NpP (P-6m2)

This crystal was built from NpP (Fm-3m) by relaxing it anew from the WC type structure.

Method
Our DFT code relaxed the cell in PBEsol, with our DFT code's soft PAW datasets, plane waves to 420 eV, Gaussian smearing of 0.1 eV. A copy was also relaxed with the hybrid HSE06 (our DFT code).

Computing times, on virtual CPUs of a shared AMD EPYC server
Method | k-points | One run
PBEsol (our DFT code) | 11×11×10 | 33 s on 1 CPU
r2SCAN (our DFT code) | 11×11×10 | 58 s on 1 CPU
r2SCAN-L (VASP) | 11×11×10 | not given
HSE06 (our DFT code) | 9×9×8 | 2.3 min on 6 CPUs
One run is the wall time to compute the 2-atom cell from scratch, at fixed geometry with those k-points, plus any analysis of its bands, orbitals and charges, which differs between methods.

The formation energy's elemental references include orthorhombic P. In compounds of U, Np and Pu the orbital moment opposes the spin and is usually the larger, so a spin moment doesn't compare with a measured moment. Several 5f metals to which DFT gives moments, such as δ-Pu and UAl2, really have no magnetic order. Spin-orbit coupling is strong in a 5f shell, and a method leaves it out unless its name or settings say otherwise. PBEsol: Without a Hubbard U, the 5f levels lie too near the Fermi level, and PBEsol's volumes for magnetic 5f compounds are typically 4 to 5% below the measured ones. HSE06: A partly filled 5f shell can settle in one of several states, which need not be the lowest, nor the same in every cell. HSE06 tends to make a metal's bands too wide and its moments too large, so a GGA is often nearer to measurement. Bulk NpP (WC type) was computed with parallel spins. At its relaxed geometry under PBEsol, the lower of two antiparallel starts ends about 110 meV per magnetic atom higher, and no other order was tried.

Structure
The crystal is hexagonal (P-6m2). Its primitive cell in POSCAR format:
NpP
1.0
3.6848 0 0
-1.8424 3.1911 0
0 0 3.5993
Np P
1 1
Direct
0 0 0
0.3333 0.6667 0.5

Properties
Property | PBEsol | HSE06
Formation energy (eV/atom) | −0.405 | n/a
Spin moment per atom (μB) | 1.94 | 2.00
Volume per atom (Å³) | 21.16 | 23.98
Bulk modulus (GPa) | 88 | n/a

It has no band gap in PBEsol, and the states at the Fermi level are mainly Np f. It has none in HSE06 either. r2SCAN in our DFT code disagrees on the formation energy, giving −1.063 eV/atom. r2SCAN-L in the program VASP disagrees on the formation energy, giving −1.015 eV/atom.

Stability
At 0 K, PBEsol finds no imaginary vibration at the zone centre. In PBEsol another structure, of space group Fm-3m, lies 272 meV/atom lower.